Relaxed structures: Nb5WC3N3

Biaxial strain was applied to Nb5WC3N3 in the (10-10) plane. Positive strain is tensile. The atoms and the rest of the lattice relaxed, so that the only stress is the imposed one.

Nb5WC3N3 (P3m1), relaxed in r2SCAN (VASP):
{"group": "P3m1", "cell": {"a": 2.979, "c": 17.213}, "sites": [["C", "1c", "2/3", "1/3", 0.002], ["C", "1c", "2/3", "1/3", 0.3392], ["C", "1c", "2/3", "1/3", 0.8308], ["N", "1c", "2/3", "1/3", 0.1686], ["N", "1c", "2/3", "1/3", 0.4972], ["N", "1c", "2/3", "1/3", 0.6627], ["Nb", "1a", 0, 0, 0.0828], ["Nb", "1a", 0, 0, 0.2506], ["Nb", "1a", 0, 0, 0.5827], ["Nb", "1a", 0, 0, 0.7506], ["Nb", "1a", 0, 0, 0.9165], ["W", "1a", 0, 0, 0.4163]]}

Nb5WC3N3 (P3m1), relaxed in PBEsol (VASP):
{"group": "P3m1", "cell": {"a": 2.958, "c": 17.11}, "sites": [["C", "1c", "2/3", "1/3", 0.0019], ["C", "1c", "2/3", "1/3", 0.3386], ["C", "1c", "2/3", "1/3", 0.8309], ["N", "1c", "2/3", "1/3", 0.1687], ["N", "1c", "2/3", "1/3", 0.4974], ["N", "1c", "2/3", "1/3", 0.6629], ["Nb", "1a", 0, 0, 0.0832], ["Nb", "1a", 0, 0, 0.2506], ["Nb", "1a", 0, 0, 0.5827], ["Nb", "1a", 0, 0, 0.7501], ["Nb", "1a", 0, 0, 0.9165], ["W", "1a", 0, 0, 0.4165]]}

Nb5WC3N3 (P3m1), -0.75% biaxial strain in the (10-10) plane, relaxed in r2SCAN (VASP):
{"group": "Cm", "cell": {"a": 5.185, "b": 2.957, "c": 17.083, "beta": 90.01}, "sites": [["C", "2a", 0.1666, 0.5, 0.3389], ["C", "2a", 0.168, 0.5, 0.8309], ["C", "2a", 0.1682, 0.5, 0.0019], ["N", "2a", 0.1661, 0.5, 0.4973], ["N", "2a", 0.1665, 0.5, 0.6629], ["N", "2a", 0.167, 0.5, 0.1685], ["Nb", "2a", 0.0005, 0, 0.9165], ["Nb", "2a", 0.4992, 0.5, 0.5828], ["Nb", "2a", 0.4992, 0.5, 0.2506], ["Nb", "2a", 0.4995, 0.5, 0.7505], ["Nb", "2a", 0.4999, 0.5, 0.0828], ["W", "2a", 0.4993, 0.5, 0.4163]]}

Nb5WC3N3 (P3m1), -0.75% biaxial strain in the (10-10) plane, relaxed in PBEsol (VASP):
{"group": "Cm", "cell": {"a": 5.149, "b": 2.936, "c": 16.982, "beta": 90.01}, "sites": [["C", "2a", 0.1668, 0.5, 0.3384], ["C", "2a", 0.1678, 0.5, 0.8309], ["C", "2a", 0.1681, 0.5, 0.0019], ["N", "2a", 0.1662, 0.5, 0.4976], ["N", "2a", 0.1666, 0.5, 0.6631], ["N", "2a", 0.167, 0.5, 0.1686], ["Nb", "2a", 0.0003, 0, 0.9165], ["Nb", "2a", 0.4991, 0.5, 0.5827], ["Nb", "2a", 0.4993, 0.5, 0.2505], ["Nb", "2a", 0.4995, 0.5, 0.75], ["Nb", "2a", 0.4999, 0.5, 0.0833], ["W", "2a", 0.4993, 0.5, 0.4165]]}

Nb5WC3N3 (P3m1), -1.5% biaxial strain in the (10-10) plane, relaxed in r2SCAN (VASP):
{"group": "Cm", "cell": {"a": 5.21, "b": 2.934, "c": 16.954, "beta": 90.02}, "sites": [["C", "2a", 0.1668, 0.5, 0.3387], ["C", "2a", 0.1691, 0.5, 0.8309], ["C", "2a", 0.1695, 0.5, 0.0019], ["N", "2a", 0.1657, 0.5, 0.4975], ["N", "2a", 0.1665, 0.5, 0.663], ["N", "2a", 0.1674, 0.5, 0.1685], ["Nb", "2a", 0.0009, 0, 0.9165], ["Nb", "2a", 0.4984, 0.5, 0.5828], ["Nb", "2a", 0.4985, 0.5, 0.2505], ["Nb", "2a", 0.4989, 0.5, 0.7505], ["Nb", "2a", 0.4996, 0.5, 0.0829], ["W", "2a", 0.4987, 0.5, 0.4163]]}

Nb5WC3N3 (P3m1), -1.5% biaxial strain in the (10-10) plane, relaxed in PBEsol (VASP):
{"group": "Cm", "cell": {"a": 5.175, "b": 2.914, "c": 16.853, "beta": 90.01}, "sites": [["C", "2a", 0.1671, 0.5, 0.3383], ["C", "2a", 0.169, 0.5, 0.8309], ["C", "2a", 0.1694, 0.5, 0.0018], ["N", "2a", 0.166, 0.5, 0.4978], ["N", "2a", 0.1666, 0.5, 0.6631], ["N", "2a", 0.1675, 0.5, 0.1686], ["Nb", "2a", 0.0004, 0, 0.9165], ["Nb", "2a", 0.4983, 0.5, 0.5827], ["Nb", "2a", 0.4985, 0.5, 0.2505], ["Nb", "2a", 0.4989, 0.5, 0.75], ["Nb", "2a", 0.4996, 0.5, 0.0833], ["W", "2a", 0.4987, 0.5, 0.4165]]}

Nb5WC3N3 (P3m1), -2.25% biaxial strain in the (10-10) plane, relaxed in r2SCAN (VASP):
{"group": "Cm", "cell": {"a": 5.236, "b": 2.912, "c": 16.825, "beta": 90.02}, "sites": [["C", "2a", 0.1672, 0.5, 0.3386], ["C", "2a", 0.17, 0.5, 0.8309], ["C", "2a", 0.1706, 0.5, 0.0018], ["N", "2a", 0.1656, 0.5, 0.4977], ["N", "2a", 0.1665, 0.5, 0.6631], ["N", "2a", 0.1679, 0.5, 0.1685], ["Nb", "2a", 0.001, 0, 0.9165], ["Nb", "2a", 0.4976, 0.5, 0.5828], ["Nb", "2a", 0.4978, 0.5, 0.2505], ["Nb", "2a", 0.4983, 0.5, 0.7504], ["Nb", "2a", 0.4993, 0.5, 0.0829], ["W", "2a", 0.4982, 0.5, 0.4164]]}

Nb5WC3N3 (P3m1), -2.25% biaxial strain in the (10-10) plane, relaxed in PBEsol (VASP):
{"group": "Cm", "cell": {"a": 5.202, "b": 2.891, "c": 16.725, "beta": 90.02}, "sites": [["C", "2a", 0.1675, 0.5, 0.3381], ["C", "2a", 0.17, 0.5, 0.8309], ["C", "2a", 0.1706, 0.5, 0.0018], ["N", "2a", 0.166, 0.5, 0.4979], ["N", "2a", 0.1667, 0.5, 0.6632], ["N", "2a", 0.168, 0.5, 0.1685], ["Nb", "2a", 0.0005, 0, 0.9165], ["Nb", "2a", 0.4974, 0.5, 0.5828], ["Nb", "2a", 0.4978, 0.5, 0.2504], ["Nb", "2a", 0.4982, 0.5, 0.7499], ["Nb", "2a", 0.4992, 0.5, 0.0833], ["W", "2a", 0.4981, 0.5, 0.4166]]}

Nb5WC3N3 (P3m1), -2.25% biaxial strain in the (10-10) plane, other dimensions held, relaxed in r2SCAN (VASP):
{"group": "Cm", "cell": {"a": 5.16, "b": 2.912, "c": 16.825, "beta": 90.0}, "sites": [["C", "2a", 0.167, 0.5, 0.6615], ["C", "2a", 0.1688, 0.5, 0.169], ["C", "2a", 0.1691, 0.5, 0.9982], ["N", "2a", 0.1661, 0.5, 0.5023], ["N", "2a", 0.1666, 0.5, 0.3368], ["N", "2a", 0.1675, 0.5, 0.8316], ["Nb", "2a", 0.0005, 0, 0.0835], ["Nb", "2a", 0.4985, 0.5, 0.4172], ["Nb", "2a", 0.4986, 0.5, 0.7495], ["Nb", "2a", 0.4989, 0.5, 0.2496], ["Nb", "2a", 0.4995, 0.5, 0.9171], ["W", "2a", 0.4988, 0.5, 0.5836]]}

Nb5WC3N3 (P3m1), -2.25% biaxial strain in the (10-10) plane, other dimensions held, relaxed in PBEsol (VASP):
{"group": "Cm", "cell": {"a": 5.123, "b": 2.891, "c": 16.725, "beta": 90.0}, "sites": [["C", "2a", 0.1673, 0.5, 0.662], ["C", "2a", 0.1686, 0.5, 0.169], ["C", "2a", 0.169, 0.5, 0.9983], ["N", "2a", 0.1664, 0.5, 0.5021], ["N", "2a", 0.1668, 0.5, 0.3367], ["N", "2a", 0.1675, 0.5, 0.8315], ["Nb", "2a", 0.0001, 0, 0.0835], ["Nb", "2a", 0.4984, 0.5, 0.4172], ["Nb", "2a", 0.4987, 0.5, 0.7496], ["Nb", "2a", 0.4988, 0.5, 0.2501], ["Nb", "2a", 0.4995, 0.5, 0.9167], ["W", "2a", 0.4988, 0.5, 0.5834]]}
